Relaxed structures: Y4Ag3Zn

In Y4Ag3Zn, one Zn atom in 4 was replaced by Ga, Sn or Au. All runs used one cell of 32 atoms, in which the atoms and the lattice relaxed.

Y4Ag3Zn (P4/mmm), relaxed in PBEsol:
{"group": "P4/mmm", "cell": {"a": 3.557, "c": 14.332}, "sites": [["Ag", "1c", 0.5, 0.5, 0], ["Ag", "2h", 0.5, 0.5, 0.2538], ["Y", "2g", 0, 0, 0.127], ["Y", "2g", 0, 0, 0.3797], ["Zn", "1d", 0.5, 0.5, 0.5]]}

Y4Ag3Zn (P4/mmm), relaxed in HSE12s:
{"group": "P4/mmm", "cell": {"a": 3.634, "c": 14.615}, "sites": [["Ag", "1c", 0.5, 0.5, 0], ["Ag", "2h", 0.5, 0.5, 0.2538], ["Y", "2g", 0, 0, 0.1267], ["Y", "2g", 0, 0, 0.3789], ["Zn", "1d", 0.5, 0.5, 0.5]]}

Y4Ag3Zn (P4/mmm), relaxed in HSE06:
{"group": "P4/mmm", "cell": {"a": 3.624, "c": 14.565}, "sites": [["Ag", "1c", 0.5, 0.5, 0], ["Ag", "2h", 0.5, 0.5, 0.254], ["Y", "2g", 0, 0, 0.1268], ["Y", "2g", 0, 0, 0.379], ["Zn", "1d", 0.5, 0.5, 0.5]]}

Ga substituting for Zn in Y4Ag3Zn (P4/mmm), 1 in 4, relaxed in r2SCAN:
{"group": "I4/mmm", "cell": {"a": 7.197, "c": 29.059}, "sites": [["Ag", "4d", 0, 0.5, 0.25], ["Ag", "4e", 0, 0, 0.1231], ["Ag", "4e", 0, 0, 0.2499], ["Ag", "4e", 0, 0, 0.3762], ["Ag", "8g", 0, 0.5, 0.1233], ["Ga", "2b", 0, 0, 0.5], ["Y", "16m", 0.2496, 0.2496, 0.0605], ["Y", "16m", 0.2499, 0.2499, 0.1867], ["Zn", "2a", 0, 0, 0], ["Zn", "4c", 0, 0.5, 0]]}

Ga substituting for Zn in Y4Ag3Zn (P4/mmm), 1 in 4, relaxed in PBEsol:
{"group": "I4/mmm", "cell": {"a": 7.11, "c": 28.716}, "sites": [["Ag", "4d", 0, 0.5, 0.25], ["Ag", "4e", 0, 0, 0.1231], ["Ag", "4e", 0, 0, 0.2498], ["Ag", "4e", 0, 0, 0.3765], ["Ag", "8g", 0, 0.5, 0.1233], ["Ga", "2b", 0, 0, 0.5], ["Y", "16m", 0.2497, 0.2497, 0.0602], ["Y", "16m", 0.25, 0.25, 0.1866], ["Zn", "2a", 0, 0, 0], ["Zn", "4c", 0, 0.5, 0]]}

Ga substituting for Zn in Y4Ag3Zn (P4/mmm), 1 in 4, relaxed in HSE12s:
{"group": "I4/mmm", "cell": {"a": 7.254, "c": 29.337}, "sites": [["Ag", "4d", 0, 0.5, 0.25], ["Ag", "4e", 0, 0, 0.1228], ["Ag", "4e", 0, 0, 0.2501], ["Ag", "4e", 0, 0, 0.3761], ["Ag", "8g", 0, 0.5, 0.1232], ["Ga", "2b", 0, 0, 0.5], ["Y", "16m", 0.2497, 0.2497, 0.1868], ["Y", "16m", 0.2498, 0.2498, 0.0608], ["Zn", "2a", 0, 0, 0], ["Zn", "4c", 0, 0.5, 0]]}

Ga substituting for Zn in Y4Ag3Zn (P4/mmm), 1 in 4, relaxed in HSE06:
{"group": "I4/mmm", "cell": {"a": 7.237, "c": 29.233}, "sites": [["Ag", "4d", 0, 0.5, 0.25], ["Ag", "4e", 0, 0, 0.1229], ["Ag", "4e", 0, 0, 0.2499], ["Ag", "4e", 0, 0, 0.3763], ["Ag", "8g", 0, 0.5, 0.1231], ["Ga", "2b", 0, 0, 0.5], ["Y", "16m", 0.2496, 0.2496, 0.0609], ["Y", "16m", 0.2498, 0.2498, 0.1867], ["Zn", "2a", 0, 0, 0], ["Zn", "4c", 0, 0.5, 0]]}

Sn substituting for Zn in Y4Ag3Zn (P4/mmm), 1 in 4, relaxed in r2SCAN:
{"group": "I4/mmm", "cell": {"a": 7.219, "c": 29.205}, "sites": [["Ag", "4d", 0, 0.5, 0.25], ["Ag", "4e", 0, 0, 0.1251], ["Ag", "4e", 0, 0, 0.2498], ["Ag", "4e", 0, 0, 0.375], ["Ag", "8g", 0, 0.5, 0.1239], ["Sn", "2b", 0, 0, 0.5], ["Y", "16m", 0.2449, 0.2449, 0.062], ["Y", "16m", 0.2496, 0.2496, 0.3129], ["Zn", "2a", 0, 0, 0], ["Zn", "4c", 0, 0.5, 0]]}

Sn substituting for Zn in Y4Ag3Zn (P4/mmm), 1 in 4, relaxed in PBEsol:
{"group": "I4/mmm", "cell": {"a": 7.131, "c": 28.855}, "sites": [["Ag", "4d", 0, 0.5, 0.25], ["Ag", "4e", 0, 0, 0.1253], ["Ag", "4e", 0, 0, 0.2493], ["Ag", "4e", 0, 0, 0.3759], ["Ag", "8g", 0, 0.5, 0.124], ["Sn", "2b", 0, 0, 0.5], ["Y", "16m", 0.245, 0.245, 0.0618], ["Y", "16m", 0.2493, 0.2493, 0.313], ["Zn", "2a", 0, 0, 0], ["Zn", "4c", 0, 0.5, 0]]}

Sn substituting for Zn in Y4Ag3Zn (P4/mmm), 1 in 4, relaxed in HSE12s:
{"group": "I4/mmm", "cell": {"a": 7.273, "c": 29.479}, "sites": [["Ag", "4d", 0, 0.5, 0.25], ["Ag", "4e", 0, 0, 0.1245], ["Ag", "4e", 0, 0, 0.2502], ["Ag", "4e", 0, 0, 0.3746], ["Ag", "8g", 0, 0.5, 0.1237], ["Sn", "2b", 0, 0, 0.5], ["Y", "16m", 0.2455, 0.2455, 0.0622], ["Y", "16m", 0.2499, 0.2499, 0.3128], ["Zn", "2a", 0, 0, 0], ["Zn", "4c", 0, 0.5, 0]]}

Sn substituting for Zn in Y4Ag3Zn (P4/mmm), 1 in 4, relaxed in HSE06:
{"group": "I4/mmm", "cell": {"a": 7.255, "c": 29.382}, "sites": [["Ag", "4d", 0, 0.5, 0.25], ["Ag", "4e", 0, 0, 0.1245], ["Ag", "4e", 0, 0, 0.2501], ["Ag", "4e", 0, 0, 0.3748], ["Ag", "8g", 0, 0.5, 0.1237], ["Sn", "2b", 0, 0, 0.5], ["Y", "16m", 0.2452, 0.2452, 0.0622], ["Y", "16m", 0.2498, 0.2498, 0.3128], ["Zn", "2a", 0, 0, 0], ["Zn", "4c", 0, 0.5, 0]]}

Au substituting for Zn in Y4Ag3Zn (P4/mmm), 1 in 4, relaxed in r2SCAN:
{"group": "I4/mmm", "cell": {"a": 7.207, "c": 28.994}, "sites": [["Ag", "4d", 0, 0.5, 0.25], ["Ag", "4e", 0, 0, 0.1229], ["Ag", "4e", 0, 0, 0.2507], ["Ag", "4e", 0, 0, 0.3745], ["Ag", "8g", 0, 0.5, 0.1231], ["Au", "2b", 0, 0, 0.5], ["Y", "16m", 0.2493, 0.2493, 0.1866], ["Y", "16m", 0.2499, 0.2499, 0.4397], ["Zn", "2a", 0, 0, 0], ["Zn", "4c", 0, 0.5, 0]]}

Au substituting for Zn in Y4Ag3Zn (P4/mmm), 1 in 4, relaxed in PBEsol:
{"group": "I4/mmm", "cell": {"a": 7.12, "c": 28.691}, "sites": [["Ag", "4d", 0, 0.5, 0.25], ["Ag", "4e", 0, 0, 0.1227], ["Ag", "4e", 0, 0, 0.2507], ["Ag", "4e", 0, 0, 0.3746], ["Ag", "8g", 0, 0.5, 0.1231], ["Au", "2b", 0, 0, 0.5], ["Y", "16m", 0.2492, 0.2492, 0.1866], ["Y", "16m", 0.2499, 0.2499, 0.4395], ["Zn", "2a", 0, 0, 0], ["Zn", "4c", 0, 0.5, 0]]}

Au substituting for Zn in Y4Ag3Zn (P4/mmm), 1 in 4, relaxed in HSE12s:
{"group": "I4/mmm", "cell": {"a": 7.267, "c": 29.236}, "sites": [["Ag", "4d", 0, 0.5, 0.25], ["Ag", "4e", 0, 0, 0.1229], ["Ag", "4e", 0, 0, 0.2505], ["Ag", "4e", 0, 0, 0.3747], ["Ag", "8g", 0, 0.5, 0.1229], ["Au", "2b", 0, 0, 0.5], ["Y", "16m", 0.2494, 0.2494, 0.1866], ["Y", "16m", 0.2495, 0.2495, 0.4396], ["Zn", "2a", 0, 0, 0], ["Zn", "4c", 0, 0.5, 0]]}

Au substituting for Zn in Y4Ag3Zn (P4/mmm), 1 in 4, relaxed in HSE06:
{"group": "I4/mmm", "cell": {"a": 7.248, "c": 29.142}, "sites": [["Ag", "4d", 0, 0.5, 0.25], ["Ag", "4e", 0, 0, 0.123], ["Ag", "4e", 0, 0, 0.2504], ["Ag", "4e", 0, 0, 0.3747], ["Ag", "8g", 0, 0.5, 0.1229], ["Au", "2b", 0, 0, 0.5], ["Y", "16m", 0.2494, 0.2494, 0.1866], ["Y", "16m", 0.2496, 0.2496, 0.4396], ["Zn", "2a", 0, 0, 0], ["Zn", "4c", 0, 0.5, 0]]}
